Relaxed structures: YSc2AlC

In YSc2AlC, every Al atom was replaced by Si, Ga, In or Sn. Each began in the structure of YSc2AlC, and the atoms and the lattice relaxed within its symmetry.

YSc2AlC (P4/mmm), relaxed in PBEsol (our DFT code):
{"group": "P4/mmm", "cell": {"a": 4.503, "c": 4.794}, "sites": [["Al", "1c", 0.5, 0.5, 0], ["C", "1b", 0, 0, 0.5], ["Sc", "2e", 0, 0.5, 0.5], ["Y", "1a", 0, 0, 0]]}

YSc2AlC (P4/mmm), relaxed in r2SCAN-L (VASP):
{"group": "P4/mmm", "cell": {"a": 4.527, "c": 4.817}, "sites": [["Al", "1c", 0.5, 0.5, 0], ["C", "1b", 0, 0, 0.5], ["Sc", "2e", 0, 0.5, 0.5], ["Y", "1a", 0, 0, 0]]}

YSc2AlC (P4/mmm), relaxed in HSE06 (our DFT code):
{"group": "P4/mmm", "cell": {"a": 4.535, "c": 4.831}, "sites": [["Al", "1c", 0.5, 0.5, 0], ["C", "1b", 0, 0, 0.5], ["Sc", "2e", 0, 0.5, 0.5], ["Y", "1a", 0, 0, 0]]}

YSc2AlC (P4/mmm), relaxed in vdW-DF2 (SIESTA):
{"group": "P4/mmm", "cell": {"a": 4.606, "c": 4.919}, "sites": [["Al", "1c", 0.5, 0.5, 0], ["C", "1b", 0, 0, 0.5], ["Sc", "2e", 0, 0.5, 0.5], ["Y", "1a", 0, 0, 0]]}

YSc2SiC (P4/mmm), unstable to distortion according to a learned potential, relaxed in PBEsol (our DFT code):
{"group": "P4/mmm", "cell": {"a": 4.416, "c": 4.714}, "sites": [["C", "1b", 0, 0, 0.5], ["Sc", "2e", 0, 0.5, 0.5], ["Si", "1c", 0.5, 0.5, 0], ["Y", "1a", 0, 0, 0]]}

YSc2SiC (P4/mmm), unstable to distortion according to a learned potential, relaxed in r2SCAN-L (VASP):
{"group": "P4/mmm", "cell": {"a": 4.445, "c": 4.753}, "sites": [["C", "1b", 0, 0, 0.5], ["Sc", "2e", 0, 0.5, 0.5], ["Si", "1c", 0.5, 0.5, 0], ["Y", "1a", 0, 0, 0]]}

YSc2SiC (P4/mmm), unstable to distortion according to a learned potential, relaxed in HSE06 (our DFT code):
{"group": "P4/mmm", "cell": {"a": 4.444, "c": 4.756}, "sites": [["C", "1b", 0, 0, 0.5], ["Sc", "2e", 0, 0.5, 0.5], ["Si", "1c", 0.5, 0.5, 0], ["Y", "1a", 0, 0, 0]]}

YSc2GaC (P4/mmm), relaxed in PBEsol (our DFT code):
{"group": "P4/mmm", "cell": {"a": 4.468, "c": 4.764}, "sites": [["C", "1b", 0, 0, 0.5], ["Ga", "1c", 0.5, 0.5, 0], ["Sc", "2e", 0, 0.5, 0.5], ["Y", "1a", 0, 0, 0]]}

YSc2GaC (P4/mmm), relaxed in r2SCAN-L (VASP):
{"group": "P4/mmm", "cell": {"a": 4.497, "c": 4.793}, "sites": [["C", "1b", 0, 0, 0.5], ["Ga", "1c", 0.5, 0.5, 0], ["Sc", "2e", 0, 0.5, 0.5], ["Y", "1a", 0, 0, 0]]}

YSc2GaC (P4/mmm), relaxed in HSE06 (our DFT code):
{"group": "P4/mmm", "cell": {"a": 4.504, "c": 4.804}, "sites": [["C", "1b", 0, 0, 0.5], ["Ga", "1c", 0.5, 0.5, 0], ["Sc", "2e", 0, 0.5, 0.5], ["Y", "1a", 0, 0, 0]]}

YSc2InC (P4/mmm), relaxed in r2SCAN-L (VASP):
{"group": "P4/mmm", "cell": {"a": 4.582, "c": 4.849}, "sites": [["C", "1b", 0, 0, 0.5], ["In", "1c", 0.5, 0.5, 0], ["Sc", "2e", 0, 0.5, 0.5], ["Y", "1a", 0, 0, 0]]}

YSc2InC (P4/mmm), relaxed in HSE06 (our DFT code):
{"group": "P4/mmm", "cell": {"a": 4.58, "c": 4.856}, "sites": [["C", "1b", 0, 0, 0.5], ["In", "1c", 0.5, 0.5, 0], ["Sc", "2e", 0, 0.5, 0.5], ["Y", "1a", 0, 0, 0]]}

YSc2SnC (P4/mmm), relaxed in PBEsol (our DFT code):
{"group": "P4/mmm", "cell": {"a": 4.522, "c": 4.786}, "sites": [["C", "1b", 0, 0, 0.5], ["Sc", "2e", 0, 0.5, 0.5], ["Sn", "1c", 0.5, 0.5, 0], ["Y", "1a", 0, 0, 0]]}

YSc2SnC (P4/mmm), relaxed in r2SCAN-L (VASP):
{"group": "P4/mmm", "cell": {"a": 4.56, "c": 4.828}, "sites": [["C", "1b", 0, 0, 0.5], ["Sc", "2e", 0, 0.5, 0.5], ["Sn", "1c", 0.5, 0.5, 0], ["Y", "1a", 0, 0, 0]]}

YSc2SnC (P4/mmm), relaxed in HSE06 (our DFT code):
{"group": "P4/mmm", "cell": {"a": 4.554, "c": 4.831}, "sites": [["C", "1b", 0, 0, 0.5], ["Sc", "2e", 0, 0.5, 0.5], ["Sn", "1c", 0.5, 0.5, 0], ["Y", "1a", 0, 0, 0]]}

YSc2SnC (P4/mmm), relaxed in vdW-DF2 (SIESTA):
{"group": "P4/mmm", "cell": {"a": 4.652, "c": 4.949}, "sites": [["C", "1b", 0, 0, 0.5], ["Sc", "2e", 0, 0.5, 0.5], ["Sn", "1c", 0.5, 0.5, 0], ["Y", "1a", 0, 0, 0]]}

YSc2GaC (P4/mmm), held on the lattice of YSc2AlC, relaxed in r2SCAN (our DFT code):
{"group": "P4/mmm", "cell": {"a": 4.542, "c": 4.837}, "sites": [["C", "1b", 0, 0, 0.5], ["Ga", "1c", 0.5, 0.5, 0], ["Sc", "2e", 0, 0.5, 0.5], ["Y", "1a", 0, 0, 0]]}

YSc2GaC (P4/mmm), held on the lattice of YSc2AlC, relaxed in PBEsol (our DFT code):
{"group": "P4/mmm", "cell": {"a": 4.503, "c": 4.794}, "sites": [["C", "1b", 0, 0, 0.5], ["Ga", "1c", 0.5, 0.5, 0], ["Sc", "2e", 0, 0.5, 0.5], ["Y", "1a", 0, 0, 0]]}

YSc2GaC (P4/mmm), held on the lattice of YSc2AlC, relaxed in r2SCAN-L (VASP):
{"group": "P4/mmm", "cell": {"a": 4.527, "c": 4.817}, "sites": [["C", "1b", 0, 0, 0.5], ["Ga", "1c", 0.5, 0.5, 0], ["Sc", "2e", 0, 0.5, 0.5], ["Y", "1a", 0, 0, 0]]}

YSc2GaC (P4/mmm), held on the lattice of YSc2AlC, relaxed in HSE06 (our DFT code):
{"group": "P4/mmm", "cell": {"a": 4.535, "c": 4.831}, "sites": [["C", "1b", 0, 0, 0.5], ["Ga", "1c", 0.5, 0.5, 0], ["Sc", "2e", 0, 0.5, 0.5], ["Y", "1a", 0, 0, 0]]}
